Computed properties of V5Al3 (I-4m2)

The starting structure is a calculated one from the Alexandria database (agm003290631).

How was it computed?
Structure relaxed by r2SCAN in our DFT code. Also run on that structure: the hybrid HSE06 (our DFT code). Relaxed separately: PBEsol (our DFT code) and the machine-learned potential PET-OMAD-S.

Computing times, on virtual CPUs of a shared AMD EPYC server
Method | k-points | One run
r2SCAN (our DFT code) | 10×10×10 | 74 s on 1 CPU
r2SCAN (VASP) | 10×10×10 | not given
PBEsol (our DFT code) | 10×10×10 | 49 s on 1 CPU
r2SCAN (our DFT code, second run) | 10×10×10 | 59 s on 1 CPU
HSE06 (our DFT code) | 10×10×10 | 81 s on 12 CPUs
HSEsol (our DFT code) | 10×10×10 | 77 s on 12 CPUs
PET-OMAD-S | n/a | under 1 s on 1 CPU
One run is the wall time to compute the 8-atom cell from scratch, at fixed geometry with those k-points, plus any analysis of its bands, orbitals and charges, which differs between methods.

HSE06 tends to make a metal's bands too wide and its moments too large, so a GGA is often nearer to measurement. The density of states is a broadened average over interpolated bands, and can be 20% or more from the value at the Fermi level itself.

Where are the atoms?
The crystal is tetragonal (I-4m2). Its primitive cell in extended XYZ format, in Å:
8
Lattice="0 -3.7115 0 -3.7115 0 0 1.8558 -1.8558 -8.0619" pbc="T T T"
Al -1.856 -1.856 0
Al -1.856 -3.712 -6.022
Al -1.856 -3.712 -2.039
V 0 0 0
V -1.856 -1.856 -4.053
V 0 -3.712 -4.009
V 0 -1.856 -6.025
V 0 -1.856 -2.037

What does the calculation predict?
Property | Method and value
Formation energy (eV/atom) | r2SCAN gives −0.212, PBEsol gives −0.147, PET-OMAD-S gives −0.130
Volume per atom (Å³) | r2SCAN gives 13.88, PBEsol gives 13.66, PET-OMAD-S gives 13.69
Bulk modulus (GPa) | PBEsol gives 163
Density of states at E_F (states/eV per atom) | r2SCAN gives 0.63, HSE06 gives 0.41, PBEsol gives 0.72
Shear modulus (GPa) | PBEsol gives 58
Highest phonon at Γ (cm⁻¹) | PBEsol gives 388, PET-OMAD-S gives 373

It has no band gap in r2SCAN, and the states at the Fermi level are mainly V d. It has none in HSE06 or HSEsol either.

What is known of its stability?
At 0 K, PBEsol finds no imaginary vibration at the zone centre, though PET-OMAD-S finds almost no stiffness against one strain.